TiV3Al2C2 (P3m1)

The starting structure is that of TiNbAlC (P-3m1), with half of the Ti replaced by V and Nb replaced by V in one ordered arrangement.

Method
The DFT code relaxed the cell in PBEsol, with the DFT code's soft PAW datasets, plane waves to 420 eV, Gaussian smearing of 0.1 eV. A copy was also relaxed with the machine-learned potential PET-OMat-S.

Computing times, on virtual CPUs of a shared Intel Xeon (Granite Rapids) server
Method | k-points | One run
PBEsol | 14×14×3 | 63 s on 1 CPU
r2SCAN | 14×14×3 | 41 s on 1 CPU
PET-OMat-S | n/a | under 1 s on 1 CPU
One run is the wall time to compute the 8-atom cell from scratch, at fixed geometry with those k-points, plus any analysis of its bands, orbitals and charges, which differs between methods.

The density of states is a broadened average over interpolated bands, and can be 20% or more from the value at the Fermi level itself. The formation energy's elemental references include diamond-cubic C.

Structure
Trigonal, P3m1 (No. 156), with a = 2.909 Å, c = 13.217 Å
C 1a (0, 0, 0.4976), 1a (0, 0, 0.0072)
Al 1b (1/3, 2/3, 0.2524), 1c (2/3, 1/3, 0.7423)
Ti 1b (1/3, 2/3, 0.9157)
V 1c (2/3, 1/3, 0.0902), 1b (1/3, 2/3, 0.5801), 1c (2/3, 1/3, 0.4146)

Properties
Property | Method and value
Formation energy (eV/atom) | PBEsol gives −0.627, PET-OMat-S gives −0.595
Volume per atom (Å³) | PBEsol gives 12.11, PET-OMat-S gives 12.48
Bulk modulus (GPa) | PBEsol gives 174, PET-OMat-S gives 152
Density of states at E_F (states/eV per atom) | PBEsol gives 0.49
Shear modulus (GPa) | PBEsol gives 134, PET-OMat-S gives 117
Debye temperature from elasticity (K) | PBEsol gives 758, PET-OMat-S gives 712
Highest phonon at Γ (cm⁻¹) | PBEsol gives 714, PET-OMat-S gives 688

It has no band gap in PBEsol, and the states at the Fermi level are mainly V d.

Stability
At 0 K, PBEsol finds no imaginary vibration at the zone centre.